Crystal record: Sc2Zr3Al3 (Amm2)

This crystal was modelled from Lu2Zr3Al3 (Amm2; itself made from LuZr3 by substitution) by replacing Lu by Sc.

Method
VASP relaxed the cell in PBE, with PBE PAW potentials (Al, Sc_sv, Zr_sv), a 450 eV cutoff, Gaussian smearing of 0.1 eV.

Computing times, on virtual CPUs of a shared server
Method | k-points | One run
PBE (VASP) | 7×7×7 | 4.5 min on 1 CPU
One run is the wall time to compute the 8-atom cell from scratch, at fixed geometry with those k-points, plus any analysis of its bands, orbitals and charges, which differs between methods.

The density of states is a broadened average over interpolated bands, and can be 20% or more from the value at the Fermi level itself.

Properties
Property | PBE
Formation energy (eV/atom) | −0.158
Volume per atom (Å³) | 20.80
Density of states at E_F (states/eV per atom) | 0.88

It has no band gap in PBE, and the states at the Fermi level are mainly Zr d and Sc d. The machine-learned potential SevenNet-0 has no result, as it relaxes the crystal to another structure.

Structure
The crystal is orthorhombic (Amm2). Its primitive cell in POSCAR format:
Sc2Zr3Al3
1.0
4.9836 0 0
0 3.0549 5.4639
0 -3.0549 5.4639
Al Zr Sc
3 3 2
Direct
0 0.8338 0.8338
0.5 0.1805 0.6632
0.5 0.6632 0.1805
0 0.8388 0.3175
0 0.3175 0.8388
0.5 0.1636 0.1636
0.5 0.6696 0.6696
0 0.3329 0.3329